Relaxed structures: CuInI4

Hydrostatic pressure was applied to CuInI4. The atoms and the lattice relaxed at each pressure.

CuInI4 (C2/m), unstable to distortion according to a learned potential, relaxed in r2SCAN+D3(BJ) (VASP):
{"group": "C2/m", "cell": {"a": 13.866, "b": 4.147, "c": 7.101, "beta": 99.98}, "sites": [["Cu", "2d", 0, 0.5, 0.5], ["I", "4i", 0.1164, 0, 0.3741], ["I", "4i", 0.1264, 0.5, 0.8677], ["In", "2a", 0, 0, 0]]}

CuInI4 (C2/m), unstable to distortion according to a learned potential, relaxed in rev-vdW-DF2 (Quantum ESPRESSO):
{"group": "C2/m", "cell": {"a": 13.8, "b": 4.148, "c": 7.125, "beta": 99.73}, "sites": [["Cu", "2d", 0, 0.5, 0.5], ["I", "4i", 0.1173, 0, 0.3769], ["I", "4i", 0.1288, 0.5, 0.8673], ["In", "2a", 0, 0, 0]]}

CuInI4 (C2/m), unstable to distortion according to a learned potential, relaxed in LDA (GPAW):
{"group": "C2/m", "cell": {"a": 13.381, "b": 4.026, "c": 6.981, "beta": 99.21}, "sites": [["Cu", "2d", 0, 0.5, 0.5], ["I", "4i", 0.1178, 0, 0.3799], ["I", "4i", 0.1307, 0.5, 0.8648], ["In", "2a", 0, 0, 0]]}

CuInI4 (C2/m), at 2 GPa, relaxed in r2SCAN+D3(BJ) (VASP):
{"group": "C2/m", "cell": {"a": 13.274, "b": 4.069, "c": 6.979, "beta": 100.29}, "sites": [["Cu", "2d", 0, 0.5, 0.5], ["I", "4i", 0.1223, 0, 0.3787], ["I", "4i", 0.1315, 0.5, 0.8679], ["In", "2a", 0, 0, 0]]}

CuInI4 (C2/m), at 2 GPa, relaxed in rev-vdW-DF2 (Quantum ESPRESSO):
{"group": "C2/m", "cell": {"a": 13.221, "b": 4.05, "c": 7.016, "beta": 99.68}, "sites": [["Cu", "2d", 0, 0.5, 0.5], ["I", "4i", 0.1229, 0, 0.3821], ["I", "4i", 0.1343, 0.5, 0.8668], ["In", "2a", 0, 0, 0]]}

CuInI4 (C2/m), at 2 GPa, relaxed in LDA (CP2K):
{"group": "C2/m", "cell": {"a": 12.998, "b": 3.983, "c": 6.944, "beta": 99.48}, "sites": [["Cu", "2d", 0, 0.5, 0.5], ["I", "4i", 0.1228, 0, 0.3837], ["I", "4i", 0.1348, 0.5, 0.8648], ["In", "2a", 0, 0, 0]]}

CuInI4 (C2/m), at 4 GPa, relaxed in r2SCAN+D3(BJ) (VASP):
{"group": "C2/m", "cell": {"a": 12.972, "b": 4.008, "c": 6.886, "beta": 100.34}, "sites": [["Cu", "2d", 0, 0.5, 0.5], ["I", "4i", 0.1252, 0, 0.3813], ["I", "4i", 0.1342, 0.5, 0.8678], ["In", "2a", 0, 0, 0]]}

CuInI4 (C2/m), at 4 GPa, relaxed in rev-vdW-DF2 (Quantum ESPRESSO):
{"group": "C2/m", "cell": {"a": 12.932, "b": 3.981, "c": 6.926, "beta": 99.69}, "sites": [["Cu", "2d", 0, 0.5, 0.5], ["I", "4i", 0.1259, 0, 0.385], ["I", "4i", 0.1371, 0.5, 0.8661], ["In", "2a", 0, 0, 0]]}

CuInI4 (C2/m), at 4 GPa, relaxed in LDA (CP2K):
{"group": "C2/m", "cell": {"a": 12.736, "b": 3.93, "c": 6.856, "beta": 99.68}, "sites": [["Cu", "2d", 0, 0.5, 0.5], ["I", "4i", 0.1258, 0, 0.386], ["I", "4i", 0.1373, 0.5, 0.8647], ["In", "2a", 0, 0, 0]]}

CuInI4 (C2/m), at 8 GPa, relaxed in r2SCAN+D3(BJ) (VASP):
{"group": "C2/m", "cell": {"a": 12.62, "b": 3.91, "c": 6.737, "beta": 100.25}, "sites": [["Cu", "2d", 0, 0.5, 0.5], ["I", "4i", 0.1286, 0, 0.3846], ["I", "4i", 0.1377, 0.5, 0.8676], ["In", "2a", 0, 0, 0]]}

CuInI4 (C2/m), at 8 GPa, relaxed in rev-vdW-DF2 (Quantum ESPRESSO):
{"group": "C2/m", "cell": {"a": 12.592, "b": 3.881, "c": 6.765, "beta": 99.78}, "sites": [["Cu", "2d", 0, 0.5, 0.5], ["I", "4i", 0.1296, 0, 0.3881], ["I", "4i", 0.1403, 0.5, 0.8656], ["In", "2a", 0, 0, 0]]}

CuInI4 (C2/m), at 8 GPa, relaxed in LDA (GPAW):
{"group": "C2/m", "cell": {"a": 12.351, "b": 3.818, "c": 6.668, "beta": 99.9}, "sites": [["Cu", "2d", 0, 0.5, 0.5], ["I", "4i", 0.1298, 0, 0.3891], ["I", "4i", 0.1405, 0.5, 0.864], ["In", "2a", 0, 0, 0]]}
